LuScS2 (P-3m1)

This crystal was built from ScSe (P63/mmc) by making a 4 + 4 superlattice of Sc and Lu (0001) planes, then replacing Se by S.

GPAW relaxed the cell in PBEsol, with GPAW's PBE PAW data sets, plane waves to 550 eV, Gaussian smearing of 0.1 eV. A copy was also relaxed with the machine-learned potential PET-OMat-S and r2SCAN (VASP).

Computing times, on virtual CPUs of a shared Intel Xeon server
Method | k-points | One run
PBEsol (GPAW) | 9×9×1 | 2.6 min on 8 CPUs
r2SCAN (VASP) | 9×9×1 | not given
PET-OMat-S | n/a | under 1 s on 1 CPU
One run is the wall time to compute the 16-atom cell from scratch, at fixed geometry with those k-points, plus any analysis of its bands, orbitals and charges, which differs between methods.

The formation energy's elemental references include the S8 molecule. The density of states is a broadened average over interpolated bands, and can be 20% or more from the value at the Fermi level itself.

{"space_group": "P-3m1 (No. 164)", "abc_angstrom": [3.639, 3.639, 25.147], "angles": [90, 90, 120], "sites": [["Lu", "2d", 0.6667, 0.3333, 0.3016], ["Sc", "2d", 0.3333, 0.6667, 0.1857], ["Sc", "2d", 0.3333, 0.6667, 0.0558], ["Lu", "2d", 0.6667, 0.3333, 0.4398], ["S", "1a", 0, 0, 0], ["S", "1b", 0, 0, 0.5], ["S", "2c", 0, 0, 0.241], ["S", "2d", 0.6667, 0.3333, 0.1207], ["S", "2d", 0.3333, 0.6667, 0.3706]]}

Property | PBEsol | PET-OMat-S | r2SCAN
Formation energy (eV/atom) | −1.998 | −1.873 | n/a
Volume per atom (Å³) | 18.02 | 18.84 | 18.71
Bulk modulus (GPa) | n/a | 100 | n/a
Density of states within 0.4 eV of E_F (states/eV per atom) | 0.35 | n/a | 0.36

It has no band gap in PBEsol, and the states at the Fermi level are mainly Sc d and Lu d.

At 0 K, PET-OMat-S finds no imaginary vibration in a supercell of 64 atoms.